Relaxed structures: Ni2AuAgSn4

In Ni2AuAgSn4, every Sn atom was replaced by In, Sb or Pb. Each began in the structure of Ni2AuAgSn4, and the atoms and the lattice relaxed within its symmetry.

Ni2AuAgSn4 (P2/m), relaxed in PBEsol (our DFT code):
{"group": "P2/m", "cell": {"a": 5.328, "b": 4.079, "c": 7.087, "beta": 90.06}, "sites": [["Ag", "1d", 0.5, 0, 0], ["Au", "1h", 0.5, 0.5, 0.5], ["Ni", "1a", 0, 0, 0], ["Ni", "1f", 0, 0.5, 0.5], ["Sn", "2m", 0.2088, 0, 0.6668], ["Sn", "2n", 0.2093, 0.5, 0.167]]}

Ni2AuAgSn4 (P2/m), relaxed in BEEF-vdW (VASP):
{"group": "P2/m", "cell": {"a": 5.527, "b": 4.177, "c": 7.251, "beta": 90.0}, "sites": [["Ag", "1d", 0.5, 0, 0], ["Au", "1h", 0.5, 0.5, 0.5], ["Ni", "1a", 0, 0, 0], ["Ni", "1f", 0, 0.5, 0.5], ["Sn", "2m", 0.2045, 0, 0.334], ["Sn", "2n", 0.2045, 0.5, 0.8324]]}

Ni2AuAgSn4 (P2/m), relaxed in LDA (VASP):
{"group": "P2/m", "cell": {"a": 5.286, "b": 4.042, "c": 7.024, "beta": 90.1}, "sites": [["Ag", "1d", 0.5, 0, 0], ["Au", "1h", 0.5, 0.5, 0.5], ["Ni", "1a", 0, 0, 0], ["Ni", "1f", 0, 0.5, 0.5], ["Sn", "2m", 0.2093, 0, 0.6672], ["Sn", "2n", 0.2106, 0.5, 0.1666]]}

Ni2AuAgSn4 (P2/m), relaxed in r2SCAN+rVV10 (our DFT code):
{"group": "P2/m", "cell": {"a": 5.347, "b": 4.083, "c": 7.09, "beta": 90.04}, "sites": [["Ag", "1d", 0.5, 0, 0], ["Au", "1h", 0.5, 0.5, 0.5], ["Ni", "1a", 0, 0, 0], ["Ni", "1f", 0, 0.5, 0.5], ["Sn", "2m", 0.2068, 0, 0.6663], ["Sn", "2n", 0.2069, 0.5, 0.1674]]}

Ni2AuAgSn4 (P2/m), relaxed in HSE06 (our DFT code):
{"group": "P2/m", "cell": {"a": 5.414, "b": 4.106, "c": 7.039, "beta": 90.4}, "sites": [["Ag", "1d", 0.5, 0, 0], ["Au", "1h", 0.5, 0.5, 0.5], ["Ni", "1a", 0, 0, 0], ["Ni", "1f", 0, 0.5, 0.5], ["Sn", "2m", 0.2044, 0, 0.3366], ["Sn", "2n", 0.2045, 0.5, 0.8343]]}

Ni2AuAgSn4 (P2/m), relaxed in WC (SIESTA):
{"group": "P2/m", "cell": {"a": 5.34, "b": 4.097, "c": 7.097, "beta": 90.01}, "sites": [["Ag", "1d", 0.5, 0, 0], ["Au", "1h", 0.5, 0.5, 0.5], ["Ni", "1a", 0, 0, 0], ["Ni", "1f", 0, 0.5, 0.5], ["Sn", "2m", 0.208, 0, 0.3336], ["Sn", "2n", 0.2085, 0.5, 0.8333]]}

Ni2AuAgIn4 (P2/m), relaxed in PBEsol (our DFT code):
{"group": "P2/m", "cell": {"a": 5.185, "b": 4.19, "c": 7.14, "beta": 90.5}, "sites": [["Ag", "1d", 0.5, 0, 0], ["Au", "1h", 0.5, 0.5, 0.5], ["In", "2m", 0.2088, 0, 0.3362], ["In", "2n", 0.2055, 0.5, 0.8355], ["Ni", "1a", 0, 0, 0], ["Ni", "1f", 0, 0.5, 0.5]]}

Ni2AuAgIn4 (P2/m), relaxed in BEEF-vdW (VASP):
{"group": "P2/m", "cell": {"a": 5.34, "b": 4.324, "c": 7.378, "beta": 90.4}, "sites": [["Ag", "1d", 0.5, 0, 0], ["Au", "1h", 0.5, 0.5, 0.5], ["In", "2m", 0.2039, 0, 0.3364], ["In", "2n", 0.1997, 0.5, 0.8345], ["Ni", "1a", 0, 0, 0], ["Ni", "1f", 0, 0.5, 0.5]]}

Ni2AuAgIn4 (P2/m), relaxed in r2SCAN+rVV10 (our DFT code):
{"group": "P2/m", "cell": {"a": 5.202, "b": 4.191, "c": 7.144, "beta": 90.49}, "sites": [["Ag", "1d", 0.5, 0, 0], ["Au", "1h", 0.5, 0.5, 0.5], ["In", "2m", 0.2076, 0, 0.3364], ["In", "2n", 0.2035, 0.5, 0.8352], ["Ni", "1a", 0, 0, 0], ["Ni", "1f", 0, 0.5, 0.5]]}

Ni2AuAgIn4 (P2/m), relaxed in WC (SIESTA):
{"group": "P2/m", "cell": {"a": 5.193, "b": 4.185, "c": 7.125, "beta": 90.39}, "sites": [["Ag", "1d", 0.5, 0, 0], ["Au", "1h", 0.5, 0.5, 0.5], ["In", "2m", 0.2102, 0, 0.3364], ["In", "2n", 0.207, 0.5, 0.8355], ["Ni", "1a", 0, 0, 0], ["Ni", "1f", 0, 0.5, 0.5]]}

Ni2AuAgSb4 (P2/m), relaxed in PBEsol (our DFT code):
{"group": "P2/m", "cell": {"a": 5.393, "b": 4.139, "c": 7.144, "beta": 90.04}, "sites": [["Ag", "1d", 0.5, 0, 0], ["Au", "1h", 0.5, 0.5, 0.5], ["Ni", "1a", 0, 0, 0], ["Ni", "1f", 0, 0.5, 0.5], ["Sb", "2m", 0.205, 0, 0.3338], ["Sb", "2n", 0.2022, 0.5, 0.8334]]}

Ni2AuAgSb4 (P2/m), relaxed in BEEF-vdW (VASP):
{"group": "P2/m", "cell": {"a": 5.597, "b": 4.217, "c": 7.295, "beta": 90.01}, "sites": [["Ag", "1d", 0.5, 0, 0], ["Au", "1h", 0.5, 0.5, 0.5], ["Ni", "1a", 0, 0, 0], ["Ni", "1f", 0, 0.5, 0.5], ["Sb", "2m", 0.199, 0, 0.3337], ["Sb", "2n", 0.1954, 0.5, 0.8327]]}

Ni2AuAgSb4 (P2/m), relaxed in r2SCAN+rVV10 (our DFT code):
{"group": "P2/m", "cell": {"a": 5.443, "b": 4.141, "c": 7.152, "beta": 90.01}, "sites": [["Ag", "1d", 0.5, 0, 0], ["Au", "1h", 0.5, 0.5, 0.5], ["Ni", "1a", 0, 0, 0], ["Ni", "1f", 0, 0.5, 0.5], ["Sb", "2m", 0.2026, 0, 0.334], ["Sb", "2n", 0.199, 0.5, 0.8328]]}

Ni2AuAgSb4 (P2/m), relaxed in WC (SIESTA):
{"group": "P2/m", "cell": {"a": 5.404, "b": 4.153, "c": 7.18, "beta": 90.02}, "sites": [["Ag", "1d", 0.5, 0, 0], ["Au", "1h", 0.5, 0.5, 0.5], ["Ni", "1a", 0, 0, 0], ["Ni", "1f", 0, 0.5, 0.5], ["Sb", "2m", 0.2064, 0, 0.3333], ["Sb", "2n", 0.2042, 0.5, 0.8334]]}

Ni2AuAgPb4 (P2/m), relaxed in PBEsol (our DFT code):
{"group": "P2/m", "cell": {"a": 5.347, "b": 4.296, "c": 7.394, "beta": 90.19}, "sites": [["Ag", "1d", 0.5, 0, 0], ["Au", "1h", 0.5, 0.5, 0.5], ["Ni", "1a", 0, 0, 0], ["Ni", "1f", 0, 0.5, 0.5], ["Pb", "2m", 0.2137, 0, 0.3339], ["Pb", "2n", 0.2153, 0.5, 0.8349]]}

Ni2AuAgPb4 (P2/m), relaxed in BEEF-vdW (VASP):
{"group": "P2/m", "cell": {"a": 5.507, "b": 4.49, "c": 7.685, "beta": 90.33}, "sites": [["Ag", "1d", 0.5, 0, 0], ["Au", "1h", 0.5, 0.5, 0.5], ["Ni", "1a", 0, 0, 0], ["Ni", "1f", 0, 0.5, 0.5], ["Pb", "2m", 0.2087, 0, 0.335], ["Pb", "2n", 0.2088, 0.5, 0.8347]]}

Ni2AuAgPb4 (P2/m), relaxed in LDA (VASP):
{"group": "P2/m", "cell": {"a": 5.318, "b": 4.232, "c": 7.302, "beta": 90.21}, "sites": [["Ag", "1d", 0.5, 0, 0], ["Au", "1h", 0.5, 0.5, 0.5], ["Ni", "1a", 0, 0, 0], ["Ni", "1f", 0, 0.5, 0.5], ["Pb", "2m", 0.2139, 0, 0.3331], ["Pb", "2n", 0.2166, 0.5, 0.8352]]}

Ni2AuAgPb4 (P2/m), relaxed in r2SCAN+rVV10 (our DFT code):
{"group": "P2/m", "cell": {"a": 5.397, "b": 4.282, "c": 7.38, "beta": 90.19}, "sites": [["Ag", "1d", 0.5, 0, 0], ["Au", "1h", 0.5, 0.5, 0.5], ["Ni", "1a", 0, 0, 0], ["Ni", "1f", 0, 0.5, 0.5], ["Pb", "2m", 0.2125, 0, 0.334], ["Pb", "2n", 0.2142, 0.5, 0.8346]]}

Ni2AuAgPb4 (P2/m), relaxed in HSE06 (our DFT code):
{"group": "P2/m", "cell": {"a": 5.581, "b": 4.278, "c": 7.252, "beta": 90.54}, "sites": [["Ag", "1d", 0.5, 0, 0], ["Au", "1h", 0.5, 0.5, 0.5], ["Ni", "1a", 0, 0, 0], ["Ni", "1f", 0, 0.5, 0.5], ["Pb", "2m", 0.213, 0, 0.3377], ["Pb", "2n", 0.2139, 0.5, 0.8367]]}

Ni2AuAgPb4 (P2/m), relaxed in WC (SIESTA):
{"group": "P2/m", "cell": {"a": 5.362, "b": 4.308, "c": 7.416, "beta": 90.17}, "sites": [["Ag", "1d", 0.5, 0, 0], ["Au", "1h", 0.5, 0.5, 0.5], ["Ni", "1a", 0, 0, 0], ["Ni", "1f", 0, 0.5, 0.5], ["Pb", "2m", 0.2138, 0, 0.3338], ["Pb", "2n", 0.2153, 0.5, 0.8347]]}

Ni2AuAgPb4 (P2/m), held on the lattice of Ni2AuAgSn4, relaxed in r2SCAN (our DFT code):
{"group": "P2/m", "cell": {"a": 5.376, "b": 4.101, "c": 7.124, "beta": 90.03}, "sites": [["Ag", "1d", 0.5, 0, 0], ["Au", "1h", 0.5, 0.5, 0.5], ["Ni", "1a", 0, 0, 0], ["Ni", "1f", 0, 0.5, 0.5], ["Pb", "2m", 0.2136, 0, 0.6677], ["Pb", "2n", 0.2165, 0.5, 0.1657]]}

Ni2AuAgPb4 (P2/m), held on the lattice of Ni2AuAgSn4, relaxed in PBEsol (our DFT code):
{"group": "P2/m", "cell": {"a": 5.328, "b": 4.079, "c": 7.087, "beta": 90.05}, "sites": [["Ag", "1d", 0.5, 0, 0], ["Au", "1h", 0.5, 0.5, 0.5], ["Ni", "1a", 0, 0, 0], ["Ni", "1f", 0, 0.5, 0.5], ["Pb", "2m", 0.2149, 0, 0.668], ["Pb", "2n", 0.2178, 0.5, 0.1655]]}

Ni2AuAgPb4 (P2/m), held on the lattice of Ni2AuAgSn4, relaxed in BEEF-vdW (VASP):
{"group": "P2/m", "cell": {"a": 5.527, "b": 4.177, "c": 7.252, "beta": 90.0}, "sites": [["Ag", "1d", 0.5, 0, 0], ["Au", "1h", 0.5, 0.5, 0.5], ["Ni", "1a", 0, 0, 0], ["Ni", "1f", 0, 0.5, 0.5], ["Pb", "2m", 0.2135, 0, 0.3324], ["Pb", "2n", 0.2157, 0.5, 0.834]]}

Ni2AuAgPb4 (P2/m), held on the lattice of Ni2AuAgSn4, relaxed in r2SCAN+rVV10 (our DFT code):
{"group": "P2/m", "cell": {"a": 5.347, "b": 4.083, "c": 7.091, "beta": 90.03}, "sites": [["Ag", "1d", 0.5, 0, 0], ["Au", "1h", 0.5, 0.5, 0.5], ["Ni", "1a", 0, 0, 0], ["Ni", "1f", 0, 0.5, 0.5], ["Pb", "2m", 0.214, 0, 0.6678], ["Pb", "2n", 0.217, 0.5, 0.1656]]}

Ni2AuAgPb4 (P2/m), held on the lattice of Ni2AuAgSn4, relaxed in WC (SIESTA):
{"group": "P2/m", "cell": {"a": 5.341, "b": 4.098, "c": 7.096, "beta": 90.0}, "sites": [["Ag", "1d", 0.5, 0, 0], ["Au", "1h", 0.5, 0.5, 0.5], ["Ni", "1a", 0, 0, 0], ["Ni", "1f", 0, 0.5, 0.5], ["Pb", "2m", 0.2138, 0, 0.3323], ["Pb", "2n", 0.217, 0.5, 0.8348]]}
